Relaxed structures: Y3Pt

Films of Y3Pt with (001) faces were cut to different thicknesses. Each has the bulk's composition, and bare surfaces. The in-plane lattice was held at the bulk's, and all atoms relaxed.

Y3Pt (Pnma), relaxed in r2SCAN+rVV10:
{"group": "Pnma", "cell": {"a": 7.019, "b": 9.655, "c": 6.498}, "sites": [["Pt", "4c", 0.1115, 0.75, 0.452], ["Y", "4c", 0.0282, 0.25, 0.1329], ["Y", "8d", 0.177, 0.063, 0.6822]]}

The (001) surface of Y3Pt (Pnma), 6.4 Å film, relaxed in r2SCAN:
16
Lattice="7.0397 0 0 0 9.7273 0 0 0 18.7947" pbc="T T F"
Y 3.717 2.432 7.213
Pt 0.72 7.295 7.15
Y 5.751 5.455 7.295
Y 5.751 9.136 7.295
Y 2.32 5.414 8.408
Y 2.32 9.177 8.408
Y 0.041 2.432 8.787
Pt 4.422 7.295 9.105
Pt 2.618 2.432 9.689
Y 6.998 7.295 10.007
Y 4.719 0.55 10.387
Y 4.719 4.313 10.387
Y 1.289 0.591 11.5
Y 1.289 4.272 11.5
Pt 6.32 2.432 11.645
Y 3.323 7.295 11.582

The (001) surface of Y3Pt (Pnma), 6.4 Å film, relaxed in PBEsol:
16
Lattice="6.9766 0 0 0 9.4876 0 0 0 18.7947" pbc="T T F"
Pt 0.724 7.116 7.123
Y 3.682 2.372 7.219
Y 5.696 5.308 7.311
Y 5.696 8.923 7.311
Y 2.286 5.261 8.413
Y 2.286 8.97 8.413
Y 0.027 2.372 8.807
Pt 4.375 7.116 9.106
Pt 2.601 2.372 9.689
Y 6.949 7.116 9.988
Y 4.69 0.517 10.382
Y 4.69 4.227 10.382
Y 1.281 0.564 11.484
Y 1.281 4.18 11.484
Y 3.295 7.116 11.576
Pt 6.252 2.372 11.671

The (001) surface of Y3Pt (Pnma), 6.4 Å film, relaxed in r2SCAN+rVV10:
16
Lattice="7.0165 0 0 0 9.6528 0 0 0 18.7947" pbc="T T F"
Pt 0.725 7.24 7.146
Y 3.689 2.413 7.181
Y 5.729 5.413 7.289
Y 5.729 9.066 7.289
Y 2.314 5.364 8.407
Y 2.314 9.115 8.407
Y 0.034 2.413 8.789
Pt 4.404 7.24 9.116
Pt 2.612 2.413 9.678
Y 6.982 7.24 10.006
Y 4.703 0.538 10.388
Y 4.703 4.288 10.388
Y 1.287 0.586 11.506
Y 1.287 4.24 11.506
Pt 6.292 2.413 11.648
Y 3.328 7.24 11.613

The (001) surface of Y3Pt (Pnma), 9.7 Å film, relaxed in r2SCAN:
24
Lattice="7.0397 0 0 0 9.7273 0 0 0 22.012" pbc="T T F"
Y 3.713 2.432 7.13
Pt 0.725 7.295 7.077
Y 5.733 5.501 7.355
Y 5.733 9.09 7.355
Y 2.294 5.385 8.321
Y 2.294 9.206 8.321
Y 0.128 2.432 8.649
Pt 4.317 7.295 9.144
Pt 2.701 2.432 9.676
Y 6.915 7.295 10.169
Y 4.828 0.624 10.512
Y 4.828 4.24 10.512
Y 1.308 0.624 11.5
Y 1.308 4.24 11.5
Y 3.395 7.295 11.843
Pt 6.221 2.432 12.336
Pt 0.797 7.295 12.868
Y 3.648 2.432 13.363
Y 5.814 5.385 13.691
Y 5.814 9.206 13.691
Y 2.214 5.501 14.657
Y 2.214 9.09 14.657
Y 0.194 2.432 14.882
Pt 4.245 7.295 14.935

The (001) surface of Y3Pt (Pnma), 9.7 Å film, relaxed in PBEsol:
24
Lattice="6.9766 0 0 0 9.4876 0 0 0 22.012" pbc="T T F"
Pt 0.724 7.116 7.086
Y 3.68 2.372 7.191
Y 5.681 5.348 7.373
Y 5.681 8.884 7.373
Y 2.256 5.238 8.361
Y 2.256 8.993 8.361
Y 0.11 2.372 8.702
Pt 4.286 7.116 9.145
Pt 2.681 2.372 9.722
Y 6.868 7.116 10.166
Y 4.796 0.57 10.509
Y 4.796 4.173 10.509
Y 1.307 0.57 11.503
Y 1.307 4.173 11.503
Y 3.379 7.116 11.846
Pt 6.169 2.372 12.29
Pt 0.798 7.116 12.867
Y 3.598 2.372 13.31
Y 5.745 5.238 13.651
Y 5.745 8.993 13.651
Y 2.192 5.348 14.639
Y 2.192 8.884 14.639
Y 0.192 2.372 14.821
Pt 4.213 7.116 14.926

The (001) surface of Y3Pt (Pnma), 9.7 Å film, relaxed in r2SCAN+rVV10:
24
Lattice="7.0165 0 0 0 9.6528 0 0 0 22.012" pbc="T T F"
Y 3.689 2.413 7.127
Pt 0.727 7.24 7.076
Y 5.712 5.453 7.35
Y 5.712 9.026 7.35
Y 2.285 5.336 8.328
Y 2.285 9.143 8.328
Y 0.123 2.413 8.667
Pt 4.301 7.24 9.154
Pt 2.698 2.413 9.683
Y 6.898 7.24 10.158
Y 4.818 0.605 10.512
Y 4.818 4.222 10.512
Y 1.31 0.605 11.5
Y 1.31 4.222 11.5
Y 3.39 7.24 11.854
Pt 6.206 2.413 12.329
Pt 0.793 7.24 12.858
Y 3.631 2.413 13.345
Y 5.793 5.336 13.684
Y 5.793 9.143 13.684
Y 2.203 5.453 14.662
Y 2.203 9.026 14.662
Y 0.181 2.413 14.885
Pt 4.236 7.24 14.936

The (001) surface of Y3Pt (Pnma), 12.9 Å film, relaxed in r2SCAN:
32
Lattice="7.0397 0 0 0 9.7273 0 0 0 25.2293" pbc="T T F"
Y 3.729 2.432 7.128
Pt 0.715 7.295 7.153
Y 5.743 5.499 7.29
Y 5.743 9.092 7.29
Y 2.349 5.39 8.285
Y 2.349 9.201 8.285
Y 0.105 2.432 8.588
Pt 4.336 7.295 9.139
Pt 2.687 2.432 9.652
Y 6.938 7.295 10.112
Y 4.81 0.63 10.509
Y 4.81 4.234 10.509
Y 1.284 0.612 11.432
Y 1.284 4.252 11.432
Y 3.317 7.295 11.785
Pt 6.299 2.432 12.306
Pt 0.741 7.295 12.923
Y 3.722 2.432 13.444
Y 5.756 5.475 13.798
Y 5.756 9.116 13.798
Y 2.23 5.493 14.72
Y 2.23 9.098 14.72
Y 0.102 2.432 15.118
Pt 4.353 7.295 15.577
Pt 2.703 2.432 16.09
Y 6.935 7.295 16.642
Y 4.691 0.526 16.944
Y 4.691 4.337 16.944
Y 1.296 0.635 17.939
Y 1.296 4.228 17.939
Pt 6.324 2.432 18.076
Y 3.311 7.295 18.102

The (001) surface of Y3Pt (Pnma), 12.9 Å film, relaxed in PBEsol:
32
Lattice="6.9766 0 0 0 9.4876 0 0 0 25.2293" pbc="T T F"
Y 3.685 2.372 7.199
Pt 0.715 7.116 7.191
Y 5.681 5.342 7.344
Y 5.681 8.889 7.344
Y 2.311 5.234 8.363
Y 2.311 8.997 8.363
Y 0.089 2.372 8.689
Pt 4.307 7.116 9.175
Pt 2.672 2.372 9.718
Y 6.893 7.116 10.128
Y 4.782 0.578 10.536
Y 4.782 4.166 10.536
Y 1.288 0.555 11.474
Y 1.288 4.189 11.474
Y 3.304 7.116 11.812
Pt 6.243 2.372 12.301
Pt 0.734 7.116 12.929
Y 3.673 2.372 13.417
Y 5.689 5.299 13.755
Y 5.689 8.932 13.755
Y 2.195 5.322 14.693
Y 2.195 8.909 14.693
Y 0.083 2.372 15.101
Pt 4.305 7.116 15.511
Pt 2.67 2.372 16.054
Y 6.887 7.116 16.541
Y 4.665 0.491 16.866
Y 4.665 4.253 16.866
Y 1.296 0.599 17.885
Y 1.296 4.145 17.885
Pt 6.261 2.372 18.038
Y 3.292 7.116 18.031

The (001) surface of Y3Pt (Pnma), 12.9 Å film, relaxed in r2SCAN+rVV10:
32
Lattice="7.0165 0 0 0 9.6528 0 0 0 25.2293" pbc="T T F"
Y 3.698 2.413 7.13
Pt 0.724 7.24 7.147
Y 5.721 5.454 7.303
Y 5.721 9.026 7.303
Y 2.337 5.339 8.305
Y 2.337 9.141 8.305
Y 0.101 2.413 8.623
Pt 4.322 7.24 9.157
Pt 2.682 2.413 9.671
Y 6.92 7.24 10.116
Y 4.798 0.608 10.522
Y 4.798 4.218 10.522
Y 1.285 0.586 11.443
Y 1.285 4.24 11.443
Y 3.312 7.24 11.803
Pt 6.284 2.413 12.312
Pt 0.732 7.24 12.918
Y 3.705 2.413 13.426
Y 5.732 5.413 13.787
Y 5.732 9.066 13.787
Y 2.218 5.434 14.708
Y 2.218 9.045 14.708
Y 0.096 2.413 15.113
Pt 4.334 7.24 15.558
Pt 2.694 2.413 16.073
Y 6.915 7.24 16.606
Y 4.68 0.512 16.924
Y 4.68 4.314 16.924
Y 1.295 0.627 17.927
Y 1.295 4.199 17.927
Pt 6.292 2.413 18.082
Y 3.319 7.24 18.099

The (001) surface of Y3Pt (Pnma), 16.1 Å film, relaxed in r2SCAN:
40
Lattice="7.0397 0 0 0 9.7273 0 0 0 28.4466" pbc="T T F"
Y 3.715 2.432 7.108
Pt 0.718 7.295 7.088
Y 5.736 5.501 7.288
Y 5.736 9.09 7.288
Y 2.32 5.386 8.273
Y 2.32 9.205 8.273
Y 0.104 2.432 8.585
Pt 4.325 7.295 9.086
Pt 2.679 2.432 9.635
Y 6.919 7.295 10.1
Y 4.795 0.624 10.502
Y 4.795 4.24 10.502
Y 1.276 0.606 11.426
Y 1.276 4.258 11.426
Y 3.321 7.295 11.723
Pt 6.283 2.432 12.277
Pt 0.759 7.295 12.877
Y 3.741 2.432 13.449
Y 5.775 5.498 13.795
Y 5.775 9.093 13.795
Y 2.255 5.498 14.652
Y 2.255 9.093 14.652
Y 0.221 2.432 14.998
Pt 4.279 7.295 15.569
Pt 2.763 2.432 16.17
Y 6.84 7.295 16.724
Y 4.796 0.606 17.021
Y 4.796 4.258 17.021
Y 1.275 0.624 17.945
Y 1.275 4.24 17.945
Y 3.399 7.295 18.347
Pt 6.199 2.432 18.812
Pt 0.805 7.295 19.361
Y 3.624 2.432 19.862
Y 5.84 5.386 20.173
Y 5.84 9.205 20.173
Y 2.216 5.501 21.159
Y 2.216 9.09 21.159
Y 0.195 2.432 21.339
Pt 4.238 7.295 21.359

The (001) surface of Y3Pt (Pnma), 16.1 Å film, relaxed in PBEsol:
40
Lattice="6.9766 0 0 0 9.4876 0 0 0 28.4466" pbc="T T F"
Y 3.65 2.372 7.206
Pt 0.709 7.116 7.195
Y 5.683 5.328 7.337
Y 5.683 8.903 7.337
Y 2.297 5.23 8.382
Y 2.297 9.002 8.382
Y 0.097 2.372 8.715
Pt 4.313 7.116 9.124
Pt 2.667 2.372 9.738
Y 6.882 7.116 10.127
Y 4.775 0.574 10.547
Y 4.775 4.169 10.547
Y 1.275 0.555 11.502
Y 1.275 4.189 11.502
Y 3.308 7.116 11.765
Pt 6.219 2.372 12.304
Pt 0.747 7.116 12.899
Y 3.68 2.372 13.44
Y 5.695 5.337 13.786
Y 5.695 8.895 13.786
Y 2.206 5.337 14.661
Y 2.206 8.895 14.661
Y 0.192 2.372 15.007
Pt 4.235 7.116 15.547
Pt 2.73 2.372 16.143
Y 6.796 7.116 16.682
Y 4.763 0.555 16.944
Y 4.763 4.189 16.944
Y 1.287 0.574 17.9
Y 1.287 4.169 17.9
Y 3.394 7.116 18.319
Pt 6.155 2.372 18.709
Pt 0.824 7.116 19.323
Y 3.586 2.372 19.732
Y 5.786 5.23 20.065
Y 5.786 9.002 20.065
Y 2.195 5.328 21.11
Y 2.195 8.903 21.11
Y 0.162 2.372 21.241
Pt 4.197 7.116 21.252

The (001) surface of Y3Pt (Pnma), 16.1 Å film, relaxed in r2SCAN+rVV10:
40
Lattice="7.0165 0 0 0 9.6528 0 0 0 28.4466" pbc="T T F"
Y 3.691 2.413 7.114
Pt 0.72 7.24 7.102
Y 5.714 5.454 7.296
Y 5.714 9.025 7.296
Y 2.313 5.336 8.289
Y 2.313 9.143 8.289
Y 0.099 2.413 8.612
Pt 4.308 7.24 9.112
Pt 2.676 2.413 9.653
Y 6.904 7.24 10.102
Y 4.784 0.608 10.514
Y 4.784 4.219 10.514
Y 1.276 0.591 11.44
Y 1.276 4.235 11.44
Y 3.318 7.24 11.749
Pt 6.266 2.413 12.288
Pt 0.753 7.24 12.879
Y 3.72 2.413 13.438
Y 5.752 5.444 13.792
Y 5.752 9.036 13.792
Y 2.243 5.444 14.654
Y 2.243 9.036 14.654
Y 0.212 2.413 15.008
Pt 4.261 7.24 15.568
Pt 2.757 2.413 16.158
Y 6.826 7.24 16.698
Y 4.784 0.591 17.007
Y 4.784 4.235 17.007
Y 1.276 0.608 17.933
Y 1.276 4.219 17.933
Y 3.395 7.24 18.345
Pt 6.184 2.413 18.794
Pt 0.8 7.24 19.334
Y 3.608 2.413 19.834
Y 5.821 5.336 20.157
Y 5.821 9.143 20.157
Y 2.205 5.454 21.151
Y 2.205 9.025 21.151
Y 0.182 2.413 21.333
Pt 4.228 7.24 21.345
